PbGe3Si8 (P3m1)

This crystal was derived from SnGe3Si8 (P3m1; itself made from Si by substitution) by replacing Sn by Pb.

Structure relaxed by r2SCAN in our DFT code. Relaxed separately: PBEsol (our DFT code).

Computing times, on virtual CPUs of a shared AMD EPYC server
Method | k-points | One run
r2SCAN (our DFT code) | 9×9×2 | 69 s on 1 CPU
PBEsol (our DFT code) | 9×9×2 | 39 s on 1 CPU
r2SCAN+SOC (our DFT code) | 9×9×2 | 2 min on 2 CPUs
TASK (VASP) | 9×9×2 | not given
HSE06 (VASP) | 8×8×2 | not given
HISS+SOC (our DFT code) | 5×5×1 | 3.9 min on 4 CPUs
One run is the wall time to compute the 12-atom cell from scratch, at fixed geometry with those k-points, plus any analysis of its bands, orbitals and charges, which differs between methods. HSE06 (VASP) takes its exact exchange from every second k-point along each axis.

For the thermal conductivity, force constants were fitted to randomly displaced supercells, with k-meshes of their own, for the phonons' Boltzmann equation with three-phonon, four-phonon and isotope scattering. The crystal is perfect, ordered and at its 0 K volume, and conduction and scattering by electrons are left out. With r2SCAN or PBEsol, half of about 90 measured crystals came within a fifth and nine in ten within a factor of 2, not counting the softest and most anharmonic, for which no value is given. Where a gap was too narrow for Born charges, long-range dipole forces are left out, which in tests changed a value by up to about 10%. A random alloy can conduct several times less than an ordered one, and tens of times less if its masses differ widely. A learned potential lacks long-range dipole forces, and is typically 10 to 25% from DFT.

data_PbGe3Si8
_symmetry_space_group_name_H-M 'P3m1'
_symmetry_Int_Tables_number 156
_cell_length_a 3.96
_cell_length_b 3.96
_cell_length_c 19.533
_cell_angle_alpha 90
_cell_angle_beta 90
_cell_angle_gamma 120
loop_
_atom_site_label
_atom_site_fract_x
_atom_site_fract_y
_atom_site_fract_z
Si1 0.6667 0.3333 0.0931
Si2 0.3333 0.6667 0.2947
Si3 0 0 0.257
Si4 0.6667 0.3333 0.4532
Si5 0.3333 0.6667 0.4156
Si6 0 0 0.6167
Si7 0.3333 0.6667 0.78
Si8 0.6667 0.3333 0.974
Ge1 0 0 0.1336
Ge2 0.6667 0.3333 0.5765
Ge3 0 0 0.7399
Pb1 0.3333 0.6667 0.9157

Formation energy (eV/atom): r2SCAN gives 0.125, PBEsol gives 0.128
Volume per atom (Å³): r2SCAN gives 22.10, PBEsol gives 21.95
Mean lattice thermal conductivity at 300 K (W/(m K)): r2SCAN gives 27.3, PBEsol gives 15.9
Bulk modulus (GPa): PBEsol gives 77

It has no band gap in r2SCAN. It has none in HSE06 either. With a new fit of force constants to other supercells, with denser k-meshes, and a denser mesh of phonons, r2SCAN gives a mean lattice thermal conductivity at 300 K of 29.5 W/(m K). The tight-binding model GFN1-xTB disagrees on the volume per atom, giving 23.99 Å³.

At 0 K, r2SCAN finds no imaginary vibration at the zone centre. In r2SCAN it is unstable against its elements.